Relaxed structures: Si2CGe

One point defect at a time was put into Si2CGe: C vacancy; Ge-on-C antisite; Ge vacancy. The perfect cell has 28 atoms. Its lattice was held, and the atoms relaxed.

A neutral C vacancy in Si2CGe (R3m), 28-atom cell, relaxed in LDA (VASP):
{"group": "R3", "cell": {"a": 8.816, "c": 18.042}, "sites": [["C", "9b", 0.0408, 0.2309, 0.4302], ["C", "9b", 0.1458, 0.7094, 0.7618], ["Ge", "3a", 0, 0, 0.2595], ["Ge", "9b", 0.069, 0.2551, 0.927], ["Ge", "9b", 0.1824, 0.7004, 0.2609], ["Si", "3a", 0, 0, 0.1245], ["Si", "3a", 0, 0, 0.7439], ["Si", "9b", 0.0534, 0.2622, 0.7952], ["Si", "9b", 0.0678, 0.2519, 0.3258], ["Si", "9b", 0.1404, 0.7103, 0.1277], ["Si", "9b", 0.1474, 0.7314, 0.6563]]}

A neutral Ge-on-C antisite in Si2CGe (R3m), 28-atom cell, relaxed in LDA (VASP):
{"group": "R3", "cell": {"a": 8.816, "c": 18.042}, "sites": [["C", "9b", 0.0363, 0.2269, 0.4368], ["C", "9b", 0.1463, 0.7089, 0.7662], ["Ge", "3a", 0, 0, 0.2607], ["Ge", "3a", 0, 0, 0.7653], ["Ge", "9b", 0.051, 0.2427, 0.9311], ["Ge", "9b", 0.1327, 0.724, 0.2584], ["Si", "3a", 0, 0, 0.1291], ["Si", "3a", 0, 0, 0.6386], ["Si", "9b", 0.0444, 0.2326, 0.3327], ["Si", "9b", 0.0558, 0.2759, 0.8021], ["Si", "9b", 0.1358, 0.7073, 0.1296], ["Si", "9b", 0.1429, 0.7182, 0.6619]]}

A neutral Ge vacancy in Si2CGe (R3m), 28-atom cell, relaxed in LDA (VASP):
{"group": "R3", "cell": {"a": 8.816, "c": 18.042}, "sites": [["C", "3a", 0, 0, 0.9073], ["C", "9b", 0.0457, 0.2344, 0.5782], ["C", "9b", 0.1408, 0.7162, 0.907], ["Ge", "9b", 0.0591, 0.2535, 0.0715], ["Ge", "9b", 0.1498, 0.7445, 0.4069], ["Si", "3a", 0, 0, 0.2839], ["Si", "3a", 0, 0, 0.8008], ["Si", "9b", 0.0293, 0.1736, 0.4739], ["Si", "9b", 0.0471, 0.2389, 0.9375], ["Si", "9b", 0.1404, 0.7141, 0.2741], ["Si", "9b", 0.1454, 0.7259, 0.8024]]}
